Relaxed structures: Bi2O2Se

Biaxial strain was applied to Bi2O2Se in the (100) plane. Positive strain is tensile. The atoms and the rest of the lattice relaxed, so that the only stress is the imposed one.

Bi2O2Se (I4/mmm), +1% biaxial strain in the (100) plane, relaxed in HSE06 (our DFT code):
{"group": "Immm", "cell": {"a": 3.849, "b": 3.914, "c": 12.367}, "sites": [["Bi", "4i", 0, 0, 0.3517], ["O", "4j", 0, 0.5, 0.2508], ["Se", "2a", 0, 0, 0]]}

Bi2O2Se (I4/mmm), +1% biaxial strain in the (100) plane, relaxed in PBEsol (our DFT code):
{"group": "Immm", "cell": {"a": 3.844, "b": 3.912, "c": 12.269}, "sites": [["Bi", "4i", 0, 0, 0.3535], ["O", "4j", 0, 0.5, 0.2511], ["Se", "2a", 0, 0, 0]]}

Bi2O2Se (I4/mmm), +1% biaxial strain in the (100) plane, relaxed in r2SCAN (our DFT code):
{"group": "Immm", "cell": {"a": 3.865, "b": 3.932, "c": 12.404}, "sites": [["Bi", "4i", 0, 0, 0.3518], ["O", "4j", 0, 0.5, 0.2509], ["Se", "2a", 0, 0, 0]]}

Bi2O2Se (I4/mmm), +1% biaxial strain in the (100) plane, relaxed in HISS (our DFT code):
{"group": "Immm", "cell": {"a": 3.832, "b": 3.897, "c": 12.315}, "sites": [["Bi", "4i", 0, 0, 0.3513], ["O", "4j", 0, 0.5, 0.2508], ["Se", "2a", 0, 0, 0]]}

Bi2O2Se (I4/mmm), +1% biaxial strain in the (100) plane, relaxed in LDA (CP2K):
{"group": "Immm", "cell": {"a": 3.839, "b": 3.906, "c": 12.244}, "sites": [["Bi", "4i", 0, 0, 0.3541], ["O", "4j", 0, 0.5, 0.2512], ["Se", "2a", 0, 0, 0]]}

Bi2O2Se (I4/mmm), +2% biaxial strain in the (100) plane, relaxed in HSE06 (our DFT code):
{"group": "Immm", "cell": {"a": 3.823, "b": 3.953, "c": 12.489}, "sites": [["Bi", "4i", 0, 0, 0.351], ["O", "4j", 0, 0.5, 0.2516], ["Se", "2a", 0, 0, 0]]}

Bi2O2Se (I4/mmm), +2% biaxial strain in the (100) plane, relaxed in PBEsol (our DFT code):
{"group": "Immm", "cell": {"a": 3.816, "b": 3.951, "c": 12.39}, "sites": [["Bi", "4i", 0, 0, 0.3529], ["O", "4j", 0, 0.5, 0.252], ["Se", "2a", 0, 0, 0]]}

Bi2O2Se (I4/mmm), +2% biaxial strain in the (100) plane, relaxed in r2SCAN (our DFT code):
{"group": "Immm", "cell": {"a": 3.839, "b": 3.971, "c": 12.527}, "sites": [["Bi", "4i", 0, 0, 0.3511], ["O", "4j", 0, 0.5, 0.2518], ["Se", "2a", 0, 0, 0]]}

Bi2O2Se (I4/mmm), +2% biaxial strain in the (100) plane, relaxed in HISS (our DFT code):
{"group": "Immm", "cell": {"a": 3.807, "b": 3.936, "c": 12.437}, "sites": [["Bi", "4i", 0, 0, 0.3506], ["O", "4j", 0, 0.5, 0.2515], ["Se", "2a", 0, 0, 0]]}

Bi2O2Se (I4/mmm), +2% biaxial strain in the (100) plane, relaxed in LDA (CP2K):
{"group": "Immm", "cell": {"a": 3.811, "b": 3.945, "c": 12.365}, "sites": [["Bi", "4i", 0, 0, 0.3535], ["O", "4j", 0, 0.5, 0.2522], ["Se", "2a", 0, 0, 0]]}

Bi2O2Se (I4/mmm), +3% biaxial strain in the (100) plane, relaxed in HSE06 (our DFT code):
{"group": "Immm", "cell": {"a": 3.799, "b": 3.992, "c": 12.612}, "sites": [["Bi", "4i", 0, 0, 0.3503], ["O", "4j", 0, 0.5, 0.2523], ["Se", "2a", 0, 0, 0]]}

Bi2O2Se (I4/mmm), +3% biaxial strain in the (100) plane, relaxed in PBEsol (our DFT code):
{"group": "Immm", "cell": {"a": 3.79, "b": 3.99, "c": 12.512}, "sites": [["Bi", "4i", 0, 0, 0.3522], ["O", "4j", 0, 0.5, 0.253], ["Se", "2a", 0, 0, 0]]}

Bi2O2Se (I4/mmm), +3% biaxial strain in the (100) plane, relaxed in r2SCAN (our DFT code):
{"group": "Immm", "cell": {"a": 3.814, "b": 4.01, "c": 12.65}, "sites": [["Bi", "4i", 0, 0, 0.3504], ["O", "4j", 0, 0.5, 0.2525], ["Se", "2a", 0, 0, 0]]}

Bi2O2Se (I4/mmm), +3% biaxial strain in the (100) plane, relaxed in WC (Quantum ESPRESSO):
{"group": "Immm", "cell": {"a": 3.792, "b": 3.992, "c": 12.521}, "sites": [["Bi", "4i", 0, 0, 0.3524], ["O", "4j", 0, 0.5, 0.253], ["Se", "2a", 0, 0, 0]]}

Bi2O2Se (I4/mmm), +3% biaxial strain in the (100) plane, relaxed in HISS (our DFT code):
{"group": "Immm", "cell": {"a": 3.782, "b": 3.974, "c": 12.559}, "sites": [["Bi", "4i", 0, 0, 0.3499], ["O", "4j", 0, 0.5, 0.2521], ["Se", "2a", 0, 0, 0]]}

Bi2O2Se (I4/mmm), +3% biaxial strain in the (100) plane, relaxed in LDA (CP2K):
{"group": "Immm", "cell": {"a": 3.784, "b": 3.983, "c": 12.487}, "sites": [["Bi", "4i", 0, 0, 0.3528], ["O", "4j", 0, 0.5, 0.2531], ["Se", "2a", 0, 0, 0]]}

Bi2O2Se (I4/mmm), +3% biaxial strain in the (100) plane, other dimensions held, relaxed in HSE06 (our DFT code):
{"group": "Immm", "cell": {"a": 3.875, "b": 3.992, "c": 12.612}, "sites": [["Bi", "4i", 0, 0, 0.3494], ["O", "4j", 0, 0.5, 0.2513], ["Se", "2a", 0, 0, 0]]}

Bi2O2Se (I4/mmm), +3% biaxial strain in the (100) plane, other dimensions held, relaxed in PBEsol (our DFT code):
{"group": "Immm", "cell": {"a": 3.873, "b": 3.99, "c": 12.512}, "sites": [["Bi", "4i", 0, 0, 0.3512], ["O", "4j", 0, 0.5, 0.2516], ["Se", "2a", 0, 0, 0]]}

Bi2O2Se (I4/mmm), +3% biaxial strain in the (100) plane, other dimensions held, relaxed in r2SCAN (our DFT code):
{"group": "Immm", "cell": {"a": 3.893, "b": 4.01, "c": 12.65}, "sites": [["Bi", "4i", 0, 0, 0.3495], ["O", "4j", 0, 0.5, 0.2514], ["Se", "2a", 0, 0, 0]]}

Bi2O2Se (I4/mmm), +3% biaxial strain in the (100) plane, other dimensions held, relaxed in HISS (our DFT code):
{"group": "Immm", "cell": {"a": 3.858, "b": 3.974, "c": 12.559}, "sites": [["Bi", "4i", 0, 0, 0.349], ["O", "4j", 0, 0.5, 0.2512], ["Se", "2a", 0, 0, 0]]}

Bi2O2Se (I4/mmm), +3% biaxial strain in the (100) plane, other dimensions held, relaxed in LDA (CP2K):
{"group": "Immm", "cell": {"a": 3.867, "b": 3.983, "c": 12.487}, "sites": [["Bi", "4i", 0, 0, 0.3518], ["O", "4j", 0, 0.5, 0.2518], ["Se", "2a", 0, 0, 0]]}
